Computed properties of IrCu6Al (R-3m)

IrCu6Al was derived from PtCu6Al (R-3m; itself made from Cu3Al by substitution) by replacing Pt by Ir.

We optimised the atoms and lattice with plane-wave LDA in VASP, keeping the symmetry. For comparison we relaxed it with the machine-learned potential SevenNet-l3i5.

Computing times, on virtual CPUs of a shared server
Method | k-points | One run
LDA (VASP) | 10×10×10 | 2.5 min on 2 CPUs
rSCAN (VASP) | 10×10×10 | 9.9 min on 4 CPUs
SevenNet-l3i5 | n/a | under 1 s on 1 CPU
One run is the wall time to compute the 8-atom cell from scratch, at fixed geometry with those k-points, plus any analysis of its bands, orbitals and charges, which differs between methods.

The density of states is a broadened average over interpolated bands, and can be 20% or more from the value at the Fermi level itself.

data_IrCu6Al
_symmetry_space_group_name_H-M 'R-3m'
_symmetry_Int_Tables_number 166
_cell_length_a 4.041
_cell_length_b 4.041
_cell_length_c 19.969
_cell_angle_alpha 90
_cell_angle_beta 90
_cell_angle_gamma 120
loop_
_atom_site_label
_atom_site_fract_x
_atom_site_fract_y
_atom_site_fract_z
Al1 0 0 0
Cu1 0 0 0.2476
Cu2 0 0 0.3732
Cu3 0 0 0.1217
Ir1 0 0 0.5

Method | Formation energy (eV/atom) | Volume per atom (Å³) | Density of states at E_F (states/eV per atom)
LDA | 0.005 | 11.76 | 0.50
SevenNet-l3i5 | 0.028 | 12.65 | n/a

It has no band gap in LDA, and the states at the Fermi level are mainly Cu d and Ir d.

At 0 K, SevenNet-l3i5 finds almost no stiffness against one strain.